Computed properties of La3Ge (I4/mmm)

This crystal was derived from La3Sn (I4/mmm) by replacing Sn by Ge.

The geometry is from PBEsol (our DFT code, 420 eV cutoff) under symmetry constraints. Values from the machine-learned potential PET-OMAD-S follow a separate relaxation.

Computing times, on virtual CPUs of a shared AMD EPYC server
Method | k-points | One run
PBEsol (our DFT code) | 10×10×10 | 38 s on 1 CPU
r2SCAN (our DFT code) | 10×10×10 | 42 s on 1 CPU
HSE06 (our DFT code) | 8×8×8 | 76 s on 6 CPUs
PET-OMAD-S | n/a | under 1 s on 1 CPU
One run is the wall time to compute the 4-atom cell from scratch, at fixed geometry with those k-points, plus any analysis of its bands, orbitals and charges, which differs between methods.

A machine-learned potential finds that this structure, once disturbed, distorts and gains at least 92 meV per atom. The plasma energy is the unscreened one, from the bands' slopes on the Fermi surface, which was sampled on a fine grid of its own, and not on the k-mesh. It is not the plasmon's energy, which is shifted by transitions between bands. Among metals that have been measured, Drude fits to optical data mostly come within 10% of such values for simple and noble metals. They are up to about 40% lower for transition metals and their compounds, and lower still for strongly correlated ones. The mean over directions is a root mean square. The product ρλ of resistivity and mean free path follows from the Fermi surface alone, which was sampled on a fine grid of its own, and not on the k-mesh. It assumes one mean free path λ for all electrons, and gives neither ρ nor λ by itself. The smaller it is, the less resistivity a thin film's or wire's surfaces add. As a guide to real films it is rough: among metals that have been measured, fits to resistivity against thickness match it for some, and are larger for most, at times tenfold. The mean over directions is a harmonic one.

The crystal is tetragonal (I4/mmm). Its primitive cell in fractional coordinates:
a, b, c = 5.963, 5.963, 5.963 Å; α, β, γ = 133.33°, 133.33°, 68.14°
Ge 0.5 0.5 0
La 0 0 0
La 0.75 0.25 0.5
La 0.25 0.75 0.5

Formation energy (eV/atom): PBEsol gives −0.393, PET-OMAD-S gives −0.496
Volume per atom (Å³): PBEsol gives 27.56, PET-OMAD-S gives 27.59
Drude plasma energy (mean over directions), in eV: PBEsol gives 5.01
Resistivity times mean free path, ρλ (mean over directions), in 10⁻¹⁶ Ω m²: PBEsol gives 9.9

It has no band gap in PBEsol, and the states at the Fermi level are mainly La d. It has none in HSE06 either. BEEF-vdW in the program VASP disagrees on the volume per atom, giving 29.90 Å³.

At 0 K, PBEsol finds no imaginary vibration at the zone centre.